Orthorhombic BaSrCoPdN from first principles

BaSrCoPdN was modelled from Sr2CoPdN (P4/mmm) by replacing 50% of the Sr by Ba in an ordered pattern.

Method
r2SCAN: meta-GGA DFT, gave the structure
HSE06: hybrid DFT, relaxed for itself
PBEsol: plane-wave DFT, relaxed for itself

Computing times, on virtual CPUs of a shared AMD EPYC server
Method | k-points | One run
r2SCAN | 7×7×7 | 1.9 min on 1 CPU
PBEsol | 7×7×7 | 2 min on 1 CPU
r2SCAN (second run) | 7×7×7 | 64 s on 1 CPU
HSE06 | 7×7×7 | 55 s on 12 CPUs
PBEsol+DMFT (w2dynamics) | 6×6×6 | not given
One run is the wall time to compute the 10-atom cell from scratch, at fixed geometry with those k-points, plus any analysis of its bands, orbitals and charges, which differs between methods. DMFT's k-points and times are for primitive cells, which can have fewer atoms, and one run covers its bands and all the iterations of its loop.

The properties listed below are for a state with no moment on Co. HSE06 tends to make a metal's bands too wide and its moments too large, so a GGA is often nearer to measurement. The density of states is a broadened average over interpolated bands, and can be 20% or more from the value at the Fermi level itself.

Structure
The crystal is orthorhombic (Imma). Its primitive cell in JSON:
{"lattice_angstrom": [[5.5538, 0.02, 3.4876], [0.02, 5.5538, 3.4876], [-5.5538, -0.02, 3.4876]], "species": ["N", "N", "Co", "Co", "Ba", "Ba", "Sr", "Sr", "Pd", "Pd"], "fractional": [[0.25, 0.9888, 0.2612], [0.75, 0.0112, 0.7388], [0.0, 0.0, 0.0], [0.5, 0.0, 0.5], [0.0, 0.5, 0.0], [0.5, 0.0, 0.0], [0.5, 0.5, 0.5], [0.0, 0.0, 0.5], [0.0, 0.5, 0.5], [0.5, 0.5, 0.0]]}

Properties
Property | Method and value
Formation energy (eV/atom) | r2SCAN gives −0.465, HSE06 gives −0.335, PBEsol gives −0.475
Volume per atom (Å³) | r2SCAN gives 21.51, HSE06 gives 21.55, PBEsol gives 20.78
Bulk modulus (GPa) | PBEsol gives 73
Density of states within 0.4 eV of E_F (states/eV per atom) | r2SCAN gives 0.43, HSE06 gives 0.33, PBEsol gives 0.47
Shear modulus (GPa) | PBEsol gives 34

It has no band gap in r2SCAN. It has none in HSE06 either. Dynamical mean-field theory (PBEsol+DMFT in w2dynamics; U = 8.1 eV and J = 0.88 eV on Co d; a static U of 6 eV on N p) describes the paramagnet at 600 K. Such results depend on U and J, and some true Mott insulators stay metals. The paramagnet is a bad metal, in which d electrons of Co scatter too strongly to form quasiparticles, so it has no mass enhancement. It has unscreened d moments of up to 1.6 μB.

Stability
At 0 K, r2SCAN finds it unstable, with imaginary vibration at the zone centre (down to 37i cm⁻¹).